Relaxed structures: Ti5Ni3

Films of Ti5Ni3 with (110) faces were cut to different thicknesses. Each has the bulk's composition, and bare surfaces. The in-plane lattice was held at the bulk's, and all atoms relaxed.

The (110) surface of Ti5Ni3 (P4/mmm), 4.2 Å film, relaxed in r2SCAN:
16
Lattice="12.849 0 0 0 4.211 0 0 0 15.0943" pbc="T T F"
Ti 0 2.105 6.406
Ti 4.907 0 6.583
Ti 7.942 0 6.583
Ti 2.982 2.105 6.581
Ti 9.867 2.105 6.581
Ni 6.424 2.105 6.742
Ni 1.427 0 6.77
Ni 11.422 0 6.77
Ni 1.427 2.105 8.324
Ni 11.422 2.105 8.324
Ni 6.424 0 8.353
Ti 2.982 0 8.513
Ti 9.867 0 8.513
Ti 4.907 2.105 8.511
Ti 7.942 2.105 8.511
Ti 0 0 8.688

The (110) surface of Ti5Ni3 (P4/mmm), 4.2 Å film, relaxed in PBEsol:
16
Lattice="12.736 0 0 0 4.1808 0 0 0 15.0943" pbc="T T F"
Ti 0 2.09 6.393
Ti 4.86 0 6.581
Ti 7.876 0 6.581
Ti 2.97 2.09 6.59
Ti 9.766 2.09 6.59
Ni 6.368 2.09 6.732
Ni 1.399 0 6.77
Ni 11.337 0 6.77
Ni 1.399 2.09 8.324
Ni 11.337 2.09 8.324
Ni 6.368 0 8.362
Ti 2.97 0 8.504
Ti 9.766 0 8.504
Ti 4.86 2.09 8.513
Ti 7.876 2.09 8.513
Ti 0 0 8.701

The (110) surface of Ti5Ni3 (P4/mmm), 4.2 Å film, relaxed in r2SCAN+rVV10:
16
Lattice="12.8121 0 0 0 4.1991 0 0 0 15.0943" pbc="T T F"
Ti 0 2.1 6.398
Ti 4.891 0 6.579
Ti 7.921 0 6.579
Ti 2.972 2.1 6.575
Ti 9.84 2.1 6.575
Ni 6.406 2.1 6.742
Ni 1.421 0 6.77
Ni 11.391 0 6.77
Ni 1.421 2.1 8.324
Ni 11.391 2.1 8.324
Ni 6.406 0 8.353
Ti 2.972 0 8.519
Ti 9.84 0 8.519
Ti 4.891 2.1 8.515
Ti 7.921 2.1 8.515
Ti 0 0 8.697

The (110) surface of Ti5Ni3 (P4/mmm), 6.3 Å film, relaxed in r2SCAN:
24
Lattice="12.849 0 0 0 4.211 0 0 0 17.1886" pbc="T T F"
Ti 0 2.105 6.349
Ti 4.962 0 6.527
Ti 7.887 0 6.527
Ni 1.442 0 6.676
Ni 11.407 0 6.676
Ti 2.905 2.105 6.667
Ni 6.424 2.105 6.677
Ti 9.944 2.105 6.667
Ti 0 0 8.594
Ti 3.106 0 8.594
Ni 6.424 0 8.594
Ti 9.743 0 8.594
Ni 1.317 2.105 8.594
Ti 4.891 2.105 8.594
Ti 7.958 2.105 8.594
Ni 11.532 2.105 8.594
Ni 1.442 0 10.513
Ni 11.407 0 10.513
Ti 2.905 2.105 10.521
Ni 6.424 2.105 10.512
Ti 9.944 2.105 10.521
Ti 4.962 0 10.662
Ti 7.887 0 10.662
Ti 0 2.105 10.839

The (110) surface of Ti5Ni3 (P4/mmm), 6.3 Å film, relaxed in PBEsol:
24
Lattice="12.736 0 0 0 4.1808 0 0 0 17.1886" pbc="T T F"
Ti 0 2.09 6.362
Ti 4.912 0 6.535
Ti 7.824 0 6.535
Ni 1.44 0 6.678
Ni 11.296 0 6.678
Ti 2.881 2.09 6.664
Ni 6.368 2.09 6.684
Ti 9.855 2.09 6.664
Ti 0 0 8.594
Ti 3.081 0 8.594
Ni 6.368 0 8.594
Ti 9.655 0 8.594
Ni 1.31 2.09 8.594
Ti 4.838 2.09 8.594
Ti 7.898 2.09 8.594
Ni 11.426 2.09 8.594
Ni 1.44 0 10.51
Ni 11.296 0 10.51
Ti 2.881 2.09 10.524
Ni 6.368 2.09 10.505
Ti 9.855 2.09 10.524
Ti 4.912 0 10.654
Ti 7.824 0 10.654
Ti 0 2.09 10.826

The (110) surface of Ti5Ni3 (P4/mmm), 6.3 Å film, relaxed in r2SCAN+rVV10:
24
Lattice="12.8121 0 0 0 4.1991 0 0 0 17.1886" pbc="T T F"
Ti 0 2.1 6.346
Ti 4.944 0 6.525
Ti 7.868 0 6.525
Ni 1.439 0 6.679
Ni 11.373 0 6.679
Ti 2.898 2.1 6.662
Ni 6.406 2.1 6.682
Ti 9.915 2.1 6.662
Ti 0 0 8.594
Ti 3.097 0 8.594
Ni 6.406 0 8.594
Ti 9.715 0 8.594
Ni 1.318 2.1 8.594
Ti 4.874 2.1 8.594
Ti 7.938 2.1 8.594
Ni 11.495 2.1 8.594
Ni 1.439 0 10.51
Ni 11.373 0 10.51
Ti 2.898 2.1 10.527
Ni 6.406 2.1 10.507
Ti 9.915 2.1 10.527
Ti 4.944 0 10.663
Ti 7.868 0 10.663
Ti 0 2.1 10.843

The (110) surface of Ti5Ni3 (P4/mmm), 8.4 Å film, relaxed in r2SCAN:
32
Lattice="12.849 0 0 0 4.211 0 0 0 19.2828" pbc="T T F"
Ti 0 2.105 6.248
Ni 1.457 0 6.636
Ti 4.944 0 6.592
Ti 7.905 0 6.592
Ni 11.392 0 6.636
Ti 2.951 2.105 6.56
Ti 9.898 2.105 6.56
Ni 6.424 2.105 6.699
Ni 1.316 2.105 8.268
Ni 11.533 2.105 8.268
Ni 6.424 0 8.515
Ti 0 0 8.606
Ti 3.003 0 8.601
Ti 9.846 0 8.601
Ti 4.848 2.105 8.591
Ti 8.001 2.105 8.591
Ti 4.848 0 10.692
Ti 8.001 0 10.692
Ti 0 2.105 10.677
Ti 3.003 2.105 10.682
Ti 9.846 2.105 10.682
Ni 6.424 2.105 10.768
Ni 1.316 0 11.015
Ni 11.533 0 11.015
Ni 6.424 0 12.584
Ni 1.457 2.105 12.647
Ni 11.392 2.105 12.647
Ti 2.951 0 12.723
Ti 9.898 0 12.723
Ti 4.944 2.105 12.691
Ti 7.905 2.105 12.691
Ti 0 0 13.035

The (110) surface of Ti5Ni3 (P4/mmm), 8.4 Å film, relaxed in PBEsol:
32
Lattice="12.736 0 0 0 4.1808 0 0 0 19.2828" pbc="T T F"
Ti 0 2.09 6.27
Ti 4.898 0 6.599
Ti 7.838 0 6.599
Ti 2.937 2.09 6.58
Ti 9.799 2.09 6.58
Ni 1.448 0 6.656
Ni 11.288 0 6.656
Ni 6.368 2.09 6.705
Ni 1.311 2.09 8.295
Ni 11.425 2.09 8.295
Ni 6.368 0 8.533
Ti 0 0 8.62
Ti 2.993 0 8.608
Ti 9.743 0 8.608
Ti 4.809 2.09 8.595
Ti 7.927 2.09 8.595
Ti 4.809 0 10.688
Ti 7.927 0 10.688
Ti 0 2.09 10.663
Ti 2.993 2.09 10.675
Ti 9.743 2.09 10.675
Ni 6.368 2.09 10.75
Ni 1.311 0 10.988
Ni 11.425 0 10.988
Ni 6.368 0 12.578
Ni 1.448 2.09 12.626
Ni 11.288 2.09 12.626
Ti 2.937 0 12.702
Ti 9.799 0 12.702
Ti 4.898 2.09 12.684
Ti 7.838 2.09 12.684
Ti 0 0 13.013

The (110) surface of Ti5Ni3 (P4/mmm), 8.4 Å film, relaxed in r2SCAN+rVV10:
32
Lattice="12.8121 0 0 0 4.1991 0 0 0 19.2828" pbc="T T F"
Ti 0 2.1 6.246
Ni 1.451 0 6.64
Ti 4.929 0 6.595
Ti 7.883 0 6.595
Ni 11.361 0 6.64
Ti 2.944 2.1 6.556
Ti 9.868 2.1 6.556
Ni 6.406 2.1 6.708
Ni 1.316 2.1 8.272
Ni 11.496 2.1 8.272
Ni 6.406 0 8.529
Ti 0 0 8.611
Ti 2.989 0 8.604
Ti 9.823 0 8.604
Ti 4.83 2.1 8.594
Ti 7.982 2.1 8.594
Ti 4.83 0 10.689
Ti 7.982 0 10.689
Ti 0 2.1 10.672
Ti 2.989 2.1 10.679
Ti 9.823 2.1 10.679
Ni 6.406 2.1 10.754
Ni 1.316 0 11.01
Ni 11.496 0 11.01
Ni 6.406 0 12.575
Ni 1.451 2.1 12.643
Ni 11.361 2.1 12.643
Ti 2.944 0 12.727
Ti 9.868 0 12.727
Ti 4.929 2.1 12.688
Ti 7.883 2.1 12.688
Ti 0 0 13.037

The (110) surface of Ti5Ni3 (P4/mmm), 10.5 Å film, relaxed in r2SCAN:
40
Lattice="12.849 0 0 0 4.211 0 0 0 21.3771" pbc="T T F"
Ti 0 2.105 6.306
Ti 4.952 0 6.563
Ti 7.897 0 6.563
Ti 2.939 2.105 6.586
Ti 9.91 2.105 6.586
Ni 1.455 0 6.665
Ni 11.394 0 6.665
Ni 6.424 2.105 6.69
Ni 1.333 2.105 8.414
Ni 11.516 2.105 8.414
Ni 6.424 0 8.501
Ti 0 0 8.575
Ti 3.054 0 8.598
Ti 9.795 0 8.598
Ti 4.867 2.105 8.598
Ti 7.982 2.105 8.598
Ni 1.423 0 10.689
Ti 4.889 0 10.689
Ti 7.96 0 10.689
Ni 11.426 0 10.689
Ti 0 2.105 10.689
Ti 3.015 2.105 10.689
Ni 6.424 2.105 10.689
Ti 9.834 2.105 10.689
Ti 0 0 12.802
Ti 3.054 0 12.779
Ti 9.795 0 12.779
Ti 4.867 2.105 12.779
Ti 7.982 2.105 12.779
Ni 6.424 0 12.876
Ni 1.333 2.105 12.963
Ni 11.516 2.105 12.963
Ni 1.455 0 14.712
Ni 11.394 0 14.712
Ni 6.424 2.105 14.687
Ti 4.952 0 14.814
Ti 7.897 0 14.814
Ti 2.939 2.105 14.791
Ti 9.91 2.105 14.791
Ti 0 2.105 15.071

The (110) surface of Ti5Ni3 (P4/mmm), 10.5 Å film, relaxed in PBEsol:
40
Lattice="12.736 0 0 0 4.1808 0 0 0 21.3771" pbc="T T F"
Ti 0 2.09 6.388
Ti 4.909 0 6.553
Ti 7.827 0 6.553
Ti 2.913 2.09 6.615
Ti 9.823 2.09 6.615
Ni 1.428 0 6.73
Ni 11.308 0 6.73
Ni 6.368 2.09 6.676
Ni 6.368 0 8.501
Ni 1.335 2.09 8.475
Ni 11.401 2.09 8.475
Ti 3.059 0 8.595
Ti 9.677 0 8.595
Ti 4.839 2.09 8.59
Ti 7.897 2.09 8.59
Ti 0 0 8.688
Ni 1.629 0 10.689
Ti 4.852 0 10.689
Ti 7.884 0 10.689
Ni 11.107 0 10.689
Ti 0 2.09 10.689
Ti 3.019 2.09 10.689
Ni 6.368 2.09 10.689
Ti 9.717 2.09 10.689
Ti 0 0 12.689
Ti 3.059 0 12.782
Ti 9.677 0 12.782
Ti 4.839 2.09 12.787
Ti 7.897 2.09 12.787
Ni 6.368 0 12.876
Ni 1.335 2.09 12.902
Ni 11.401 2.09 12.902
Ni 1.428 0 14.647
Ni 11.308 0 14.647
Ni 6.368 2.09 14.701
Ti 4.909 0 14.824
Ti 7.827 0 14.824
Ti 2.913 2.09 14.762
Ti 9.823 2.09 14.762
Ti 0 2.09 14.989

The (110) surface of Ti5Ni3 (P4/mmm), 10.5 Å film, relaxed in r2SCAN+rVV10:
40
Lattice="12.8121 0 0 0 4.1991 0 0 0 21.3771" pbc="T T F"
Ti 0 2.1 6.312
Ti 4.937 0 6.563
Ti 7.875 0 6.563
Ti 2.931 2.1 6.587
Ti 9.881 2.1 6.587
Ni 1.449 0 6.674
Ni 11.364 0 6.674
Ni 6.406 2.1 6.695
Ni 1.331 2.1 8.424
Ni 11.481 2.1 8.424
Ni 6.406 0 8.507
Ti 0 0 8.586
Ti 3.046 0 8.601
Ti 9.766 0 8.601
Ti 4.853 2.1 8.6
Ti 7.959 2.1 8.6
Ni 1.434 0 10.689
Ti 4.876 0 10.689
Ti 7.936 0 10.689
Ni 11.378 0 10.689
Ti 0 2.1 10.689
Ti 3.007 2.1 10.689
Ni 6.406 2.1 10.689
Ti 9.805 2.1 10.689
Ti 0 0 12.791
Ti 3.046 0 12.776
Ti 9.766 0 12.776
Ti 4.853 2.1 12.777
Ti 7.959 2.1 12.777
Ni 6.406 0 12.87
Ni 1.331 2.1 12.953
Ni 11.481 2.1 12.953
Ni 1.449 0 14.703
Ni 11.364 0 14.703
Ni 6.406 2.1 14.682
Ti 4.937 0 14.814
Ti 7.875 0 14.814
Ti 2.931 2.1 14.79
Ti 9.881 2.1 14.79
Ti 0 2.1 15.065
